Computed properties of Hf2WAg (P4/mmm)

Hf2WAg was modelled from Hf2NbAg (P4/mmm) by replacing Nb by W.

Method
We optimised the atoms and lattice with plane-wave r2SCAN in our DFT code, keeping the symmetry. For comparison we relaxed it with the hybrid HSE06 (our DFT code).

Computing times, on virtual CPUs of a shared AMD EPYC server
Method | k-points | One run
r2SCAN (our DFT code) | 12×12×6 | 53 s on 1 CPU
r2SCAN-L (VASP) | 12×12×6 | not given
r2SCAN+rVV10 (VASP) | 12×12×6 | not given
HSE06 (our DFT code) | 10×10×5 | 35 s on 6 CPUs
HISS (our DFT code) | 10×10×5 | 37 s on 6 CPUs
One run is the wall time to compute the 4-atom cell from scratch, at fixed geometry with those k-points, plus any analysis of its bands, orbitals and charges, which differs between methods.

The plasma energy is the unscreened one, from the bands' slopes on the Fermi surface, which was sampled on a fine grid of its own, and not on the k-mesh. It is not the plasmon's energy, which is shifted by transitions between bands. Among metals that have been measured, Drude fits to optical data mostly come within 10% of such values for simple and noble metals. They are up to about 40% lower for transition metals and their compounds, and lower still for strongly correlated ones. The mean over directions is a root mean square. Spin-orbit coupling can matter with Hf and W: in tests on metals with 5d elements, it lowered the plasma energy by 5% typically and 17% at most. The resistivity is only the part that phonons cause in a perfect, ordered crystal, by the Boltzmann equation with harmonic phonons and no thermal expansion. In tests, half of 74 compounds measured 1.1 to 2 times r2SCAN's value, or 1.2 to 2.1 times PBEsol's, in part from their defects. A quarter measured more, carbides often several times as much, and a few about a third less than was computed. Spin-orbit coupling is left out, and can matter with Hf or W: in tests with Ta, W, Re, Ir and Pt, leaving it out put the resistivity 4 to 36% low. The mean over directions is the inverse of the mean conductivity, and is near a polycrystal's value. HSE06 tends to make a metal's bands too wide and its moments too large, so a GGA is often nearer to measurement.

Structure
The crystal is tetragonal (P4/mmm). Its primitive cell in POSCAR format:
Hf2WAg
1.0
3.3493 0 0
0 3.3493 0
0 0 6.8057
W Ag Hf
1 1 2
Direct
0.5 0.5 0
0.5 0.5 0.5
0 0 0.23
0 0 0.77

Stability
At 0 K, r2SCAN finds no imaginary vibration in a supercell of 128 atoms.

Properties
Property | Method and value
Formation energy (eV/atom) | r2SCAN gives 0.003, HSE06 gives 0.038
Volume per atom (Å³) | r2SCAN gives 19.09, HSE06 gives 19.32
Resistivity from phonons at 300 K (mean over directions), in μΩ cm | r2SCAN gives 21.6
Drude plasma energy (mean over directions), in eV | r2SCAN gives 4.70

It has no band gap in r2SCAN, and the states at the Fermi level are mainly Hf d and W d. It has none in HSE06 or HISS either.